Relaxed structures: Ru2O2BrCl3

In Ru2O2BrCl3, every Cl atom was replaced by F or I. Each began in the structure of Ru2O2BrCl3, and the atoms and the lattice relaxed within its symmetry.

Ru2O2BrF3 (C2), relaxed in r2SCAN+rVV10 (VASP):
{"group": "C2", "cell": {"a": 4.876, "b": 10.105, "c": 4.891, "beta": 96.16}, "sites": [["Br", "2a", 0, 0.423, 0], ["F", "2a", 0, 0.1267, 0], ["F", "2b", 0, 0.6102, 0.5], ["F", "2b", 0, 0.8659, 0.5], ["O", "2a", 0, 0.7421, 0], ["O", "2b", 0, 0.2412, 0.5], ["Ru", "4c", 0.2454, 0.7455, 0.7442]]}

Ru2O2BrF3 (C2), relaxed in rev-vdW-DF2 (VASP):
{"group": "C2", "cell": {"a": 4.905, "b": 10.196, "c": 4.918, "beta": 96.04}, "sites": [["Br", "2b", 0, 0.9215, 0.5], ["F", "2a", 0, 0.1104, 0], ["F", "2a", 0, 0.3653, 0], ["F", "2b", 0, 0.6277, 0.5], ["O", "2a", 0, 0.7413, 0], ["O", "2b", 0, 0.2421, 0.5], ["Ru", "4c", 0.2454, 0.2458, 0.2441]]}

Ru2O2I3Br (C2), relaxed in rev-vdW-DF2 (VASP):
{"group": "C2", "cell": {"a": 5.428, "b": 12.694, "c": 5.437, "beta": 93.62}, "sites": [["Br", "2b", 0, 0.1155, 0.5], ["I", "2a", 0, 0.6018, 0], ["I", "2a", 0, 0.891, 0], ["I", "2b", 0, 0.3973, 0.5], ["O", "2a", 0, 0.2481, 0], ["O", "2b", 0, 0.7481, 0.5], ["Ru", "4c", 0.2478, 0.2491, 0.2522]]}
